Relaxed structures from a DFT study of Si on Ti's site in Pb2ZrTiO6 (R3m)

They can include metastable forms and reference structures, such as a clean host or a free molecule. Learned potentials proposed many of the starting structures, and made any amorphous part.

A periodic cell (36 O, 12 Pb, 1 Si, 5 Ti and 6 Zr atoms, charge +1, net moment 1 μB), relaxed in DD-RSH-CAM:
60
Lattice="5.7339 -6.621 -4.7477 -2.867 8.2762 -4.7477 5.7339 6.621 4.7477" pbc="T T T"
O 4.151 2.389 -7.58
Pb 2.87 4.861 -7.109
Si 2.865 1.654 -6.348
O 4.187 0.888 -5.443
O 2.859 3.182 -5.45
O 5.71 -1.637 -5.339
O 1.428 5.765 -5.332
O 4.316 5.753 -5.329
O 7.171 5.822 -5.323
Pb 2.873 -1.593 -4.744
Pb 0.071 3.307 -4.707
Pb 5.667 3.291 -4.703
Pb 2.875 8.318 -4.704
Zr 5.749 -0.02 -3.849
Zr 2.869 5.006 -3.848
Zr 8.603 4.98 -3.845
O 7.252 -0.852 -2.879
O 4.196 -0.846 -2.883
O 5.719 1.752 -2.896
O 1.371 4.047 -2.892
O 4.353 4.037 -2.895
O 7.079 4.101 -2.882
O 2.866 6.716 -2.883
O 1.497 9.045 -2.877
O 4.232 9.051 -2.885
O 8.6 6.793 -2.833
O 7.317 9.004 -2.829
Pb 2.903 1.705 -2.414
Pb 8.596 1.659 -2.386
Pb 5.82 6.692 -2.362
Pb -0.087 6.713 -2.337
Ti 8.601 -1.67 -1.471
Ti 2.885 -1.648 -1.483
Ti 0.003 3.317 -1.481
Ti 5.744 3.311 -1.47
Ti 2.87 8.299 -1.46
O 7.272 7.505 -0.692
O 2.847 -0.02 -0.559
O 8.61 -0.021 -0.573
O 1.41 2.49 -0.563
O 4.306 2.487 -0.563
O 7.159 2.475 -0.574
O 10.057 2.464 -0.578
O 5.748 4.977 -0.598
O 1.425 7.466 -0.576
O 4.303 7.465 -0.58
O 2.871 9.938 -0.574
O 4.291 12.441 -0.581
Pb 2.88 4.964 0.025
Zr 2.841 1.643 0.904
Zr 8.644 1.653 0.912
Zr 5.74 6.622 0.871
O 7.245 5.733 1.85
O 5.741 8.38 1.845
O 2.852 3.397 1.869
O 8.616 3.385 1.879
O 4.243 5.744 1.853
O 4.382 10.72 1.868
Pb 5.765 3.335 2.367
Pb 5.75 6.612 4.717

A periodic cell (36 O, 12 Pb, 1 Si, 5 Ti and 6 Zr atoms), relaxed in DD-RSH-CAM:
60
Lattice="5.7339 -6.621 -4.7477 -2.867 8.2762 -4.7477 5.7339 6.621 4.7477" pbc="T T T"
O 4.156 2.397 -7.565
Pb 2.871 4.858 -7.119
Si 2.867 1.652 -6.327
O 4.193 0.883 -5.419
O 2.862 3.186 -5.431
O 5.713 -1.652 -5.335
O 1.421 5.772 -5.336
O 4.316 5.764 -5.333
O 7.17 5.83 -5.318
Pb 2.871 -1.57 -4.755
Pb 0.06 3.289 -4.747
Pb 5.68 3.28 -4.746
Pb 2.878 8.296 -4.706
Zr 5.734 -0.009 -3.862
Zr 2.864 4.978 -3.855
Zr 8.607 4.984 -3.831
O 4.195 -0.845 -2.883
O 7.253 -0.85 -2.885
O 5.725 1.753 -2.891
O 4.356 4.042 -2.893
O 1.367 4.05 -2.884
O 7.09 4.103 -2.875
O 2.868 6.704 -2.892
O 1.501 9.051 -2.876
O 4.229 9.055 -2.88
O 8.599 6.789 -2.818
O 7.309 9.014 -2.817
Pb 2.904 1.711 -2.417
Pb 8.598 1.667 -2.376
Pb -0.072 6.689 -2.375
Pb 5.816 6.676 -2.39
Ti 8.599 -1.664 -1.472
Ti 2.881 -1.647 -1.487
Ti 0.004 3.315 -1.486
Ti 5.743 3.312 -1.481
Ti 2.869 8.297 -1.473
O 7.268 7.498 -0.669
O 2.845 -0.015 -0.558
O 8.612 -0.019 -0.569
O 1.408 2.479 -0.56
O 4.31 2.486 -0.569
O 7.158 2.478 -0.576
O 10.06 2.458 -0.569
O 5.747 4.97 -0.601
O 1.43 7.469 -0.58
O 4.3 7.467 -0.585
O 2.872 9.933 -0.574
O 4.296 12.45 -0.573
Pb 2.881 4.98 0.035
Zr 2.842 1.642 0.904
Zr 8.639 1.658 0.912
Zr 5.749 6.634 0.87
O 2.857 3.399 1.872
O 8.609 3.391 1.882
O 4.239 5.744 1.85
O 7.245 5.736 1.852
O 5.736 8.375 1.855
O 4.373 10.721 1.884
Pb 5.76 3.347 2.37
Pb 5.744 6.61 4.733

A periodic cell (36 O, 12 Pb, 1 Si, 5 Ti and 6 Zr atoms, charge +1, net moment 1 μB), relaxed in DD-RSH-CAM:
60
Lattice="5.7339 -6.621 -4.7477 -2.867 8.2762 -4.7477 5.7339 6.621 4.7477" pbc="T T T"
O 4.073 2.495 -7.637
Pb 2.964 4.848 -7.173
Si 2.661 1.705 -6.422
O 3.977 0.984 -5.453
O 2.779 3.163 -5.44
O 5.716 -1.634 -5.319
O 4.317 5.739 -5.326
O 1.397 5.768 -5.33
O 7.171 5.803 -5.293
Pb 0.044 3.307 -4.767
Pb 2.92 -1.684 -4.705
Pb 5.881 3.319 -4.734
Pb 2.865 8.25 -4.712
Zr 2.915 4.88 -3.92
Zr 5.867 -0.071 -3.82
Zr 8.639 5.087 -3.779
O 4.212 -0.836 -2.894
O 5.694 1.728 -2.91
O 4.358 4.026 -2.877
O 1.313 4.11 -2.896
O 7.094 4.105 -2.88
O 2.759 6.623 -2.914
O 1.476 8.991 -2.864
O 4.204 9.009 -2.861
O 7.295 -0.889 -2.831
O 7.252 9.033 -2.817
O 8.534 6.847 -2.738
Pb 0.327 6.564 -2.49
Pb 3.039 1.613 -2.413
Pb 8.73 1.76 -2.406
Pb 5.73 6.636 -2.404
Ti 2.905 -1.666 -1.483
Ti 8.627 -1.646 -1.455
Ti 0.045 3.329 -1.488
Ti 5.763 3.294 -1.482
Ti 2.886 8.342 -1.447
O 7.095 7.565 -0.696
O 2.862 -0.018 -0.567
O 1.399 2.474 -0.568
O 4.313 2.467 -0.566
O 7.168 2.479 -0.564
O 5.703 4.949 -0.593
O 4.237 7.423 -0.572
O 1.389 7.466 -0.576
O 4.282 12.458 -0.551
O 8.622 -0.028 -0.546
O 10.06 2.467 -0.55
O 2.834 9.916 -0.526
Pb 0.064 0.1 -0.081
Pb 3.043 4.923 0.006
Zr 2.846 1.631 0.921
Zr 8.588 1.636 0.888
Zr 5.79 6.662 0.851
O 7.25 5.744 1.848
O 2.877 3.382 1.876
O 8.583 3.396 1.861
O 4.283 5.711 1.864
O 5.684 8.383 1.866
O 4.326 10.718 1.915
Pb 5.754 3.44 2.374

A periodic cell (36 O, 12 Pb, 1 Si, 5 Ti and 6 Zr atoms, charge +4), relaxed in DD-RSH-CAM:
60
Lattice="5.7339 -6.621 -4.7477 -2.867 8.2762 -4.7477 5.7339 6.621 4.7477" pbc="T T T"
O 3.029 0.305 -7.653
O 4.149 2.544 -7.649
Si 2.987 1.845 -6.621
O 2.966 3.309 -5.516
O 4.138 0.99 -5.387
O 5.73 -1.624 -5.313
O 4.26 5.827 -5.314
O 1.361 5.873 -5.263
O 2.675 0.851 -5.235
O 7.062 5.776 -5.217
Pb 5.818 3.428 -4.8
Zr 2.723 4.763 -4.159
Zr 5.767 -0.009 -3.859
Zr 8.521 5.135 -3.787
O 4.117 -0.749 -2.89
O 1.291 4.162 -2.902
O 4.384 4.246 -2.899
O 3.029 6.681 -2.911
O 4.225 9.12 -2.852
O 7.157 -0.895 -2.849
O 5.679 1.789 -2.822
O 7.067 4.139 -2.836
O 1.525 9.043 -2.8
Pb 6.01 -3.331 -2.617
O 7.289 8.965 -2.64
Pb 2.852 1.439 -2.543
Pb 0.039 6.333 -2.542
Pb 8.599 1.751 -2.316
Pb 4.911 6.156 -2.196
Ti 2.921 -1.696 -1.55
Ti 5.76 3.137 -1.513
Ti 0 3.275 -1.483
Ti 2.708 8.4 -1.482
Ti 8.608 -1.645 -1.398
O 2.717 0.038 -0.587
O 5.79 5.126 -0.629
O 4.408 7.483 -0.634
O 4.245 12.493 -0.594
O 8.494 -0.003 -0.477
O 7.142 2.51 -0.541
O 10.029 2.489 -0.545
O 1.396 2.595 -0.527
O 4.314 2.561 -0.499
O 1.402 7.525 -0.535
O 2.891 9.941 -0.522
Pb 0.256 -0.099 -0.212
Pb 5.969 -0.07 -0.062
Pb 2.67 4.755 0.006
Pb 8.551 4.875 -0.038
Pb 5.465 9.917 -0.022
Zr 2.974 1.607 0.84
Zr 8.743 1.544 1.01
Zr 5.533 6.562 1.033
O 7.176 5.812 1.825
O 2.715 3.376 1.865
O 8.518 3.403 1.923
O 5.692 8.393 1.858
O 4.349 10.808 1.877
O 4.138 5.719 2.003
Pb 5.962 3.249 2.294

A periodic cell (36 O, 12 Pb, 1 Si, 5 Ti and 6 Zr atoms, charge +4), relaxed in DD-RSH-CAM:
60
Lattice="5.7339 -6.621 -4.7477 -2.867 8.2762 -4.7477 5.7339 6.621 4.7477" pbc="T T T"
O 2.545 1.003 -7.445
O 4.159 2.556 -7.127
Si 3.056 1.758 -5.911
O 7.229 5.832 -5.396
O 4.346 5.899 -5.254
O 4.177 0.761 -5.226
O 4.413 -4.065 -5.062
O 1.621 1.147 -5.137
O 2.981 3.236 -5.063
O -1.355 5.975 -5.052
O 5.773 -1.717 -5.014
O 1.415 5.996 -5.022
Pb 5.607 3.426 -4.818
Zr 8.531 4.788 -4.092
Zr 2.776 4.942 -3.958
Zr 5.617 0.033 -3.933
Pb 5.465 -3.049 -2.938
O 7.211 3.913 -2.92
O 4.587 4.544 -2.866
Pb -0.11 6.292 -2.895
O 7.31 -0.724 -2.821
Pb 8.652 1.283 -2.828
O 5.514 1.852 -2.838
O 3.133 6.849 -2.771
O 1.553 9.168 -2.787
O 1.575 -0.796 -2.683
O 5.361 8.684 -2.729
O 4.373 -0.903 -2.603
O 1.378 4.312 -2.625
O -1.445 4.417 -2.618
O 7.567 6.422 -2.637
Pb 2.858 1.583 -2.283
Pb 5.299 6.575 -2.318
Ti 2.762 -1.759 -1.598
Ti 5.72 3.282 -1.601
Ti 8.447 -1.643 -1.528
Ti 0.004 3.292 -1.544
Ti 2.614 8.258 -1.517
O 8.772 0.072 -0.671
Pb 8.464 5.047 -0.715
O 5.938 5.209 -0.689
O 4.323 2.78 -0.562
Pb 5.645 9.685 -0.608
O 3.085 9.9 -0.648
O 7.076 2.599 -0.47
O 4.415 7.556 -0.513
O 2.961 0.138 -0.416
O 1.443 2.587 -0.423
O 1.453 7.566 -0.411
Pb 5.337 -0.126 -0.296
Pb 2.667 4.75 -0.212
Zr 8.523 1.769 0.545
Zr 5.915 6.726 0.829
Zr 2.585 1.549 1.07
Pb 5.291 3.388 1.932
O 2.935 3.456 1.879
O 4.441 5.856 1.912
O 8.7 3.288 2.116
O 5.711 8.448 2.052
Pb 5.507 6.376 4.15

A periodic cell (36 O, 12 Pb, 6 Ti and 6 Zr atoms), relaxed in HSE06:
60
Lattice="5.7339 -6.621 -4.7477 -2.867 8.2762 -4.7477 5.7339 6.621 4.7477" pbc="T T T"
O 4.214 2.486 -7.652
Ti 2.838 1.623 -6.233
O 5.736 -1.663 -5.327
O 4.316 0.835 -5.339
O 2.9 3.306 -5.319
O 1.388 5.814 -5.266
O 4.294 5.795 -5.334
O 7.14 5.796 -5.302
Pb 5.734 3.287 -4.754
Pb 2.993 8.231 -4.775
Zr 5.706 -0.014 -3.86
Zr 2.861 4.928 -3.878
Zr 8.599 4.968 -3.879
O 7.218 -0.887 -2.892
O 4.169 -0.844 -2.864
O 5.735 1.753 -2.883
O 7.131 4.047 -2.88
O 1.35 4.09 -2.864
O 4.433 4.14 -2.879
O 2.964 6.707 -2.891
O 8.672 6.721 -2.881
O 1.517 9.006 -2.861
O 7.265 9.046 -2.857
O 4.214 9.1 -2.895
Pb 5.97 -3.413 -2.473
Pb 2.754 1.501 -2.463
Pb 8.541 1.744 -2.418
Pb 5.62 6.539 -2.44
Pb -0.036 6.598 -2.412
Ti 2.921 -1.702 -1.485
Ti 8.642 -1.65 -1.479
Ti 0.007 3.3 -1.484
Ti 5.7 3.285 -1.485
Ti 2.846 8.264 -1.496
O 2.796 -0.002 -0.585
O 8.542 -0.016 -0.558
O 1.401 2.49 -0.568
O 4.316 2.494 -0.555
O 7.16 2.489 -0.58
O 10.026 2.479 -0.585
O 5.749 4.96 -0.582
O 1.467 7.43 -0.57
O 4.313 7.454 -0.59
O 2.887 9.917 -0.588
O 4.291 12.411 -0.595
O 7.215 7.45 -0.54
Pb 0.084 -0.005 -0.014
Pb 2.797 4.948 -0.002
Pb 8.541 4.969 -0.006
Pb 5.721 9.908 0.003
Zr 2.936 1.619 0.859
Zr 8.656 1.642 0.886
Zr 5.679 6.602 0.871
O 7.223 5.774 1.847
O 4.38 10.688 1.85
O 2.779 3.385 1.858
O 8.53 3.416 1.875
O 4.191 5.719 1.88
O 5.763 8.365 1.863
Pb 5.868 3.269 2.313

A periodic cell (36 O, 12 Pb, 6 Ti and 6 Zr atoms), relaxed in DD-RSH-CAM:
60
Lattice="5.7339 -6.621 -4.7477 -2.867 8.2762 -4.7477 5.7339 6.621 4.7477" pbc="T T T"
O 4.224 2.474 -7.643
Pb 3.1 4.868 -7.181
Ti 2.792 1.624 -6.223
O 5.695 -1.667 -5.328
O 4.297 0.827 -5.337
O 2.915 3.301 -5.312
O 1.379 5.811 -5.272
O 4.292 5.803 -5.331
O 7.135 5.808 -5.302
Pb 5.649 3.27 -4.726
Pb 2.984 8.24 -4.737
Pb -2.773 8.26 -4.729
Zr 5.691 -0.022 -3.851
Zr 2.8 4.929 -3.87
Zr 8.541 4.952 -3.867
O 7.198 -0.89 -2.882
O 4.15 -0.847 -2.868
O 5.677 1.753 -2.888
O 1.322 4.067 -2.861
O 4.392 4.147 -2.884
O 7.078 4.059 -2.867
O 2.953 6.709 -2.881
O 8.677 6.716 -2.871
O 1.531 9.029 -2.856
O 4.216 9.096 -2.901
O 7.268 9.044 -2.843
Pb 2.787 1.521 -2.414
Pb 8.564 1.696 -2.372
Pb 5.53 6.5 -2.427
Pb -0.159 6.57 -2.396
Pb 2.999 11.512 -2.399
Ti 2.899 -1.706 -1.474
Ti 8.63 -1.656 -1.468
Ti 0 3.293 -1.481
Ti 5.696 3.283 -1.478
Ti 2.804 8.244 -1.482
O 2.795 -0.003 -0.582
O 8.543 -0.008 -0.563
O 1.373 2.471 -0.571
O 4.287 2.478 -0.57
O 7.123 2.482 -0.579
O 10.001 2.483 -0.582
O 5.695 4.954 -0.581
O 1.448 7.446 -0.552
O 4.284 7.445 -0.589
O 2.895 9.923 -0.581
O 4.289 12.415 -0.585
O 7.195 7.457 -0.531
Pb 2.799 4.953 0.039
Pb 8.536 4.96 0.029
Pb 5.644 9.896 0.029
Zr 2.928 1.616 0.878
Zr 8.656 1.639 0.905
Zr 5.67 6.599 0.887
O 2.772 3.383 1.87
O 8.519 3.415 1.878
O 4.16 5.729 1.879
O 7.205 5.775 1.857
O 5.688 8.365 1.867
O 4.357 10.721 1.851

A periodic cell (36 O, 12 Pb, 1 Si, 5 Ti and 6 Zr atoms, charge +4), relaxed in HSE06:
60
Lattice="5.7339 -6.621 -4.7477 -2.867 8.2762 -4.7477 5.7339 6.621 4.7477" pbc="T T T"
O 3.018 0.298 -7.637
O 4.133 2.547 -7.638
Si 2.967 1.836 -6.609
O 2.947 3.296 -5.495
O 4.127 0.977 -5.361
O 5.722 -1.624 -5.302
O 4.258 5.826 -5.303
O 2.654 0.83 -5.205
O 7.06 5.774 -5.215
O 1.363 5.888 -5.242
Pb 5.811 3.416 -4.82
Zr 2.73 4.763 -4.138
Zr 5.759 -0.011 -3.867
Zr 8.532 5.121 -3.792
O 4.118 -0.746 -2.88
O 1.304 4.169 -2.877
O 4.394 4.251 -2.894
O 3.047 6.681 -2.9
O 4.204 9.138 -2.858
O 7.156 -0.886 -2.837
O 5.678 1.789 -2.815
O 7.069 4.14 -2.834
O 1.51 9.04 -2.796
Pb 5.996 -3.319 -2.627
Pb 2.857 1.448 -2.555
Pb 0.021 6.334 -2.562
O 7.247 8.937 -2.618
Pb 8.598 1.735 -2.345
Pb 4.974 6.189 -2.248
Ti 2.917 -1.693 -1.544
Ti 5.762 3.147 -1.51
Ti -0.001 3.272 -1.484
Ti 2.714 8.396 -1.49
Ti 8.605 -1.654 -1.411
O 2.712 0.047 -0.578
O 5.813 5.135 -0.636
O 4.443 7.499 -0.647
O 4.243 12.489 -0.584
O 8.49 -0.003 -0.481
O 7.147 2.518 -0.525
O 10.033 2.474 -0.536
O 1.395 2.591 -0.513
O 4.309 2.58 -0.486
O 1.412 7.517 -0.529
O 2.899 9.939 -0.509
Pb 0.25 -0.096 -0.233
Pb 5.942 -0.079 -0.089
Pb 8.557 4.864 -0.071
Pb 5.488 9.913 -0.055
Pb 2.676 4.765 -0.025
Zr 2.955 1.617 0.843
Zr 8.728 1.545 0.998
Zr 5.558 6.563 1.014
O 7.18 5.797 1.842
O 2.714 3.386 1.88
O 8.528 3.402 1.928
O 5.709 8.392 1.858
O 4.358 10.805 1.883
O 4.144 5.737 1.99
Pb 5.959 3.237 2.265

A periodic cell (36 O, 12 Pb, 1 Si, 5 Ti and 6 Zr atoms, charge +3, net moment 1 μB), relaxed in HSE06:
60
Lattice="5.7339 -6.621 -4.7477 -2.867 8.2762 -4.7477 5.7339 6.621 4.7477" pbc="T T T"
O 4.037 2.552 -7.717
Si 2.797 1.981 -6.784
O 2.843 3.256 -5.557
O 5.793 -1.677 -5.264
O 3.122 0.936 -5.297
O 4.427 0.918 -5.303
O 1.32 5.828 -5.252
O 4.237 5.776 -5.305
O 7.054 5.725 -5.21
Pb 5.914 3.403 -4.774
Pb 2.951 8.153 -4.764
Zr 2.842 4.756 -4.034
Zr 5.826 -0.02 -3.759
Zr 8.578 5.22 -3.76
O 1.301 4.116 -2.882
O 4.383 4.104 -2.896
O 2.864 6.591 -2.922
O 4.116 9.093 -2.87
O 7.216 -0.946 -2.779
O 4.168 -0.842 -2.839
O 5.746 1.744 -2.802
O 7.134 4.09 -2.837
O 8.54 6.994 -2.828
O 1.429 8.954 -2.781
Pb 5.957 -3.22 -2.583
Pb 5.351 6.435 -2.56
O 7.06 9.012 -2.634
Pb 8.558 1.953 -2.457
Pb 0.385 6.48 -2.54
Pb 2.832 1.574 -2.416
Pb 2.985 11.552 -2.394
Ti 2.941 -1.687 -1.542
Ti -0.031 3.327 -1.471
Ti 5.704 3.287 -1.473
Ti 8.592 -1.638 -1.409
Ti 2.848 8.327 -1.432
O 2.704 0.021 -0.581
O 1.395 2.492 -0.591
O 5.729 5.014 -0.59
O 4.361 7.494 -0.606
O 4.183 12.511 -0.551
O 4.265 2.515 -0.519
O 10.005 2.495 -0.521
O 7.148 2.567 -0.522
O 1.463 7.408 -0.509
O 2.864 9.904 -0.498
O 8.471 -0.057 -0.446
Pb 0.256 0.001 -0.417
Pb 2.746 4.791 -0.076
Pb 8.464 4.806 0.016
Pb 5.536 9.942 0.005
Zr 2.937 1.62 0.891
Zr 8.585 1.587 0.893
Zr 5.487 6.532 0.934
O 7.157 5.825 1.81
O 5.696 8.354 1.831
O 2.722 3.349 1.882
O 8.442 3.414 1.915
O 4.3 10.744 1.91
O 4.158 5.672 2.009

A periodic cell (36 O, 12 Pb, 1 Si, 5 Ti and 6 Zr atoms, charge +4, net moment 2 μB), relaxed in DD-RSH-CAM:
60
Lattice="5.7339 -6.621 -4.7477 -2.867 8.2762 -4.7477 5.7339 6.621 4.7477" pbc="T T T"
O 4.06 2.563 -7.709
O 2.849 0.387 -7.618
Si 2.822 1.976 -6.807
O 2.839 3.255 -5.579
O 5.788 -1.651 -5.277
O 3.171 0.949 -5.343
O 4.458 0.948 -5.304
O 4.251 5.757 -5.327
O 7.051 5.732 -5.208
O 1.346 5.85 -5.236
Pb 5.929 3.466 -4.801
Pb 2.999 8.149 -4.757
Zr 2.808 4.706 -4.117
Zr 5.833 -0.043 -3.763
Zr 8.553 5.215 -3.745
O 4.392 4.144 -2.911
O 1.31 4.155 -2.892
O 2.998 6.598 -2.909
O 4.134 9.129 -2.853
O 7.213 -0.955 -2.778
O 4.169 -0.824 -2.835
O 5.748 1.745 -2.77
O 7.12 4.096 -2.844
O 1.473 8.957 -2.782
O 7.104 9.015 -2.659
Pb 5.991 -3.239 -2.617
Pb 0.302 6.353 -2.503
Pb 2.782 1.507 -2.413
Pb 8.553 1.911 -2.395
Pb 5.141 6.289 -2.395
Pb 2.997 11.555 -2.389
Ti 2.954 -1.702 -1.538
Ti 5.702 3.177 -1.523
Ti -0.039 3.295 -1.474
Ti 8.59 -1.62 -1.399
Ti 2.787 8.359 -1.431
O 2.7 0.023 -0.591
O 1.4 2.532 -0.592
O 5.694 5.077 -0.632
O 4.37 7.518 -0.613
O 4.191 12.529 -0.564
O 8.448 -0.03 -0.454
O 4.271 2.515 -0.522
O 9.991 2.531 -0.537
O 7.14 2.581 -0.523
O 1.469 7.44 -0.502
O 2.866 9.933 -0.506
Pb 0.258 -0.075 -0.364
Pb 2.73 4.721 -0.066
Pb 8.463 4.806 0.025
Pb 5.468 9.938 -0.008
Zr 2.961 1.588 0.89
Zr 8.592 1.572 0.935
Zr 5.47 6.561 0.971
O 7.157 5.866 1.788
O 5.667 8.395 1.847
O 2.736 3.338 1.858
O 8.458 3.433 1.917
O 4.328 10.805 1.904
O 4.156 5.69 2.037

A periodic cell (36 O, 12 Pb, 1 Si, 5 Ti and 6 Zr atoms, charge +3, net moment 1 μB), relaxed in DD-RSH-CAM:
60
Lattice="5.7339 -6.621 -4.7477 -2.867 8.2762 -4.7477 5.7339 6.621 4.7477" pbc="T T T"
O 4.056 2.547 -7.72
Si 2.814 2.003 -6.798
O 2.845 3.271 -5.579
O 5.813 -1.685 -5.27
O 4.456 0.917 -5.312
O 3.168 0.967 -5.328
O 1.329 5.823 -5.264
O 4.245 5.771 -5.309
O 7.063 5.725 -5.209
Pb 5.932 3.419 -4.761
Pb 2.961 8.154 -4.738
Zr 2.848 4.752 -4.037
Zr 5.83 -0.019 -3.738
Zr 8.577 5.246 -3.748
O 1.299 4.108 -2.901
O 4.391 4.106 -2.899
O 2.863 6.575 -2.928
O 4.131 9.077 -2.866
O 7.218 -0.955 -2.775
O 4.171 -0.844 -2.842
O 5.759 1.748 -2.801
O 7.139 4.099 -2.842
O 8.546 7.014 -2.842
O 1.445 8.949 -2.801
O 7.108 9.05 -2.68
Pb 5.95 -3.226 -2.559
Pb 5.338 6.417 -2.539
Pb 0.397 6.475 -2.512
Pb 2.779 1.554 -2.408
Pb 8.542 1.99 -2.439
Pb 2.968 11.545 -2.358
Ti 2.942 -1.697 -1.536
Ti -0.04 3.333 -1.47
Ti 5.686 3.273 -1.47
Ti 8.596 -1.623 -1.399
Ti 2.846 8.324 -1.434
O 2.694 0.009 -0.591
O 1.389 2.483 -0.611
O 5.703 4.999 -0.584
O 4.334 7.478 -0.6
O 4.188 12.514 -0.554
O 4.263 2.503 -0.53
O 9.998 2.509 -0.536
O 7.144 2.564 -0.525
O 1.457 7.412 -0.523
O 2.859 9.9 -0.518
O 8.465 -0.059 -0.439
Pb 0.248 0.002 -0.393
Pb 2.721 4.771 -0.05
Pb 8.428 4.819 0.045
Pb 5.526 9.937 0.035
Zr 2.946 1.613 0.888
Zr 8.585 1.588 0.894
Zr 5.467 6.522 0.941
O 7.155 5.84 1.799
O 5.692 8.352 1.817
O 2.729 3.34 1.866
O 8.438 3.42 1.905
O 4.302 10.746 1.898
O 4.153 5.666 2.027
